Tetragonal Nb2CoCu from first principles

This crystal was modelled from Ti2CoAl (I4/mmm) by replacing Al by Cu, then replacing Ti by Nb.

How was it computed?
We optimised the atoms and lattice with plane-wave r2SCAN, keeping the symmetry. For comparison we relaxed it with PBEsol and the machine-learned potential PET-OMat-S.

Computing times, on virtual CPUs of a shared AMD EPYC server
Method | k-points | One run
r2SCAN | 10×10×10 | 69 s on 1 CPU
PBEsol | 10×10×10 | 46 s on 1 CPU
r2SCAN+rVV10 | 10×10×10 | 47 s on 1 CPU
PET-OMat-S | n/a | under 1 s on 1 CPU
One run is the wall time to compute the 8-atom cell from scratch, at fixed geometry with those k-points, plus any analysis of its bands, orbitals and charges, which differs between methods.

The properties listed below are for a state with no moment on Co. The density of states is a broadened average over interpolated bands, and can be 20% or more from the value at the Fermi level itself.

What does the calculation predict?
Property | Method and value
Formation energy (eV/atom) | r2SCAN gives 0.085, PBEsol gives 0.015, PET-OMat-S gives 0.049
Volume per atom (Å³) | r2SCAN gives 14.40, PBEsol gives 14.11, PET-OMat-S gives 14.76
Bulk modulus (GPa) | r2SCAN gives 189, PBEsol gives 195, PET-OMat-S gives 175
Density of states at E_F (states/eV per atom) | r2SCAN gives 0.85, PBEsol gives 0.89

It has no band gap in r2SCAN, and the states at the Fermi level are mainly Nb d and Co d.

What is known of its stability?
At 0 K, PBEsol finds no imaginary vibration at the zone centre, though PET-OMat-S finds it unstable, with imaginary vibration in a supercell of 32 atoms (down to 75i cm⁻¹). In r2SCAN it is unstable against its elements.

Where are the atoms?
The crystal is tetragonal (I4/mmm). Its primitive cell in extended XYZ format, in Å:
8
Lattice="-3.8214 0 0 0 3.8214 0 1.9107 -1.9107 -7.8913" pbc="T T T"
Cu -1.911 1.911 -2.197
Cu 0 0 -5.694
Nb 0 1.911 0
Nb -1.911 0 0
Nb -1.911 1.911 -5.555
Nb 0 0 -2.337
Co -1.911 0 -3.946
Co 0 1.911 -3.946